Relaxed structures: FeIr3

In FeIr3, one Fe atom in 8 was replaced by Be or Ca. All runs used one cell of 32 atoms, in which the atoms and the lattice relaxed.

Be substituting for Fe in FeIr3 (P4/mmm), 1 in 8, spin-polarized, relaxed in r2SCAN (doubtful):
{"group": "I4/mmm", "cell": {"a": 7.618, "c": 15.117}, "sites": [["Be", "2a", 0, 0, 0], ["Fe", "2b", 0, 0, 0.5], ["Fe", "4c", 0, 0.5, 0], ["Fe", "4d", 0, 0.5, 0.25], ["Fe", "4e", 0, 0, 0.2492], ["Ir", "8f", 0.25, 0.25, 0.25], ["Ir", "8h", 0.2499, 0.2499, 0], ["Ir", "16n", 0, 0.2481, 0.1241], ["Ir", "16n", 0, 0.2498, 0.3749]]}

Ca substituting for Fe in FeIr3 (P4/mmm), 1 in 8, spin-polarized, relaxed in PBEsol:
{"group": "I4/mmm", "cell": {"a": 7.589, "c": 15.182}, "sites": [["Ca", "2a", 0, 0, 0], ["Fe", "2b", 0, 0, 0.5], ["Fe", "4c", 0, 0.5, 0], ["Fe", "4d", 0, 0.5, 0.25], ["Fe", "4e", 0, 0, 0.2477], ["Ir", "8f", 0.25, 0.25, 0.25], ["Ir", "8h", 0.2408, 0.2408, 0.5], ["Ir", "16n", 0, 0.2499, 0.3747], ["Ir", "16n", 0, 0.2572, 0.1287]]}

Ca substituting for Fe in FeIr3 (P4/mmm), 1 in 8, spin-polarized, relaxed in r2SCAN (doubtful):
{"group": "I4/mmm", "cell": {"a": 7.68, "c": 15.264}, "sites": [["Ca", "2a", 0, 0, 0], ["Fe", "2b", 0, 0, 0.5], ["Fe", "4c", 0, 0.5, 0], ["Fe", "4d", 0, 0.5, 0.25], ["Fe", "4e", 0, 0, 0.2476], ["Ir", "8f", 0.25, 0.25, 0.25], ["Ir", "8h", 0.2407, 0.2407, 0.5], ["Ir", "16n", 0, 0.2499, 0.3748], ["Ir", "16n", 0, 0.2578, 0.1288]]}
